LiFeVF6 (P42nm)

The starting structure is that of LiMnVF6 (P42nm), with Mn replaced by Fe.

Method
VASP relaxed the atoms and the lattice in PBE+U, with PBE PAW potentials (Li_sv, F, V_pv, Fe_pv), a 520 eV cutoff, Gaussian smearing of 0.05 eV, U = 3.25 eV on V d, U = 5.3 eV on Fe d and 5×5×3 k-points along the computed cell's own vectors. r2SCAN was run once at that geometry, with no U, from the same starting spins. The spins are collinear and spin–orbit coupling is left out, so no moment has an orbital part. An atom's moment is the part within a sphere round it, so the atoms' moments needn't add up to the cell's. In a test, such moments on V to Ni lay typically 0.2 to 0.4 μB from measured ordered moments. In a test, a search of spin orders like the one below ended with antiparallel spins for three in four known antiferromagnets, and with parallel ones for seven in eight ferromagnets.

Computing times, on virtual CPUs of a shared Intel Xeon server
Method | k-points | Work | Runs | Total CPU time
PBE+U (VASP) | 5×5×3 | 1 cell of 18 atoms, relaxed | 6 | 87 min
r2SCAN (VASP) | 5×5×3 | 1 cell of 18 atoms, fixed geometry | 1 | 5.1 h
A total includes any relaxation, mostly from another method's geometry, and further runs for band edges, spin states, other properties or references, whose cells and meshes can differ.

The PBE+U formation energy is against the pure elements, each relaxed by the same method but with no U on V or Fe. It includes the fitted corrections of Wang et al. (2021) that the Materials Project uses: −0.462 eV for each F, −1.700 eV for each V and −2.256 eV for each Fe. In a test on known compounds, such values lay typically 0.05 eV per atom from measured enthalpies, and over 0.18 in one case of ten. It doesn't show whether the crystal is stable against other compounds.

Structure
The crystal is tetragonal (P42nm). Its 18-atom cell in fractional coordinates:
a, b, c = 4.749, 4.749, 9.506 Å; α, β, γ = 90°, 90°, 90°
Li 0.5 0.5 0.8313
Li 0 0 0.3313
F 0.1951 0.8049 0.507
F 0.8049 0.1951 0.507
F 0.6951 0.6951 0.007
F 0.3049 0.3049 0.007
F 0.1963 0.8037 0.8235
F 0.8037 0.1963 0.8235
F 0.6963 0.6963 0.3235
F 0.3037 0.3037 0.3235
F 0.7921 0.2079 0.1687
F 0.2079 0.7921 0.1687
F 0.2921 0.2921 0.6687
F 0.7079 0.7079 0.6687
V 0.5 0.5 0.1668
V 0 0 0.6668
Fe 0.5 0.5 0.4996
Fe 0 0 0.9996

Spin moments in μB, in the same order of atoms:
PBE+U: 0.00 0.00 0.02 0.02 −0.02 −0.02 −0.02 −0.02 0.02 0.02 −0.02 −0.02 0.02 0.02 1.89 −1.89 3.79 −3.79
r2SCAN: 0.00 0.00 0.03 0.03 −0.03 −0.03 −0.04 −0.04 0.04 0.04 −0.04 −0.04 0.04 0.04 1.99 −1.99 3.83 −3.83

Results
Property | Method and value
Net spin moment of the 18-atom cell | PBE+U gives 0.00 μB, r2SCAN gives 0.00 μB
Formation energy | PBE+U gives −3.032 eV/atom
Volume | PBE+U gives 11.91 Å³ per atom

In PBE+U the state given has antiparallel spins that cancel, and a gap at the computed k-points. Its spins started with sizes of 3 μB on V and 5 μB on Fe. The crystal was first relaxed from a start with parallel spins, and two other patterns of signs were then tried at that geometry. The lower lay 4 meV per atom of Fe or V below the first state, so it was relaxed in its turn and is the one given. The first had parallel spins, with a net moment of 12.00 μB for this cell. So small a difference leaves the true order open. The relaxation kept the symmetry of the atoms and their starting spins. Any distortions of under 0.02 Å were then averaged out.